Relaxed structures: U3O8

Films of U3O8 with (10-10) faces were cut to different thicknesses. Each has the bulk's composition, and bare surfaces. The in-plane lattice was held at the bulk's, and all atoms relaxed.

The (10-10) surface of U3O8 (P-62m), 5.9 Å film, spin-polarized, relaxed in PBEsol:
11
Lattice="6.76 0 0 0 4.1245 0 0 0 17.2003" pbc="T T F"
O 3.3 2.062 6.232
O 1.282 0 6.513
U 3.223 0 6.603
O 5.11 0 7.179
U 0.154 0 8.6
O 2.583 0 8.6
O 0.192 2.062 8.6
O 5.11 0 10.021
U 3.223 0 10.598
O 1.282 0 10.687
O 3.3 2.062 10.968

The (10-10) surface of U3O8 (P-62m), 11.7 Å film, spin-polarized, relaxed in PBEsol:
22
Lattice="6.76 0 0 0 4.1245 0 0 0 23.0544" pbc="T T F"
O 3.277 2.062 6.299
O 1.258 0 6.574
U 3.218 0 6.67
O 5.14 0 7.147
U 0.107 0 8.531
O 0.146 2.062 8.523
O 2.675 0 8.675
O 5.333 0 10.071
O 1.069 0 10.539
U 3.283 0 10.73
O 3.253 2.062 10.739
U 6.663 0 12.324
O 6.633 2.062 12.315
O 4.449 0 12.515
O 1.953 0 12.984
O 6.055 0 14.38
U 3.487 0 14.523
O 3.526 2.062 14.531
O 1.76 0 15.908
U 6.598 0 16.384
O 4.638 0 16.481
O 6.657 2.062 16.756

The (10-10) surface of U3O8 (P-62m), 17.6 Å film, spin-polarized, relaxed in PBEsol:
33
Lattice="6.76 0 0 0 4.1245 0 0 0 28.9084" pbc="T T F"
O 3.247 2.062 6.287
O 1.238 0 6.552
U 3.189 0 6.658
O 5.104 0 7.116
U 0.081 0 8.528
O 0.122 2.062 8.513
O 2.625 0 8.661
O 5.284 0 9.999
O 1.036 0 10.552
U 3.265 0 10.709
O 3.239 2.062 10.726
U 6.7 0 12.388
O 6.677 2.062 12.364
O 4.519 0 12.498
O 2.01 0 12.935
U 3.531 0 14.454
O 6.173 0 14.454
O 3.564 2.062 14.454
O 2.01 0 15.973
O 4.519 0 16.411
U 6.7 0 16.52
O 6.677 2.062 16.545
U 3.265 0 18.199
O 3.239 2.062 18.182
O 1.036 0 18.356
O 5.284 0 18.909
O 2.625 0 20.247
U 0.081 0 20.38
O 0.122 2.062 20.396
O 5.104 0 21.793
U 3.189 0 22.251
O 1.238 0 22.357
O 3.247 2.062 22.621
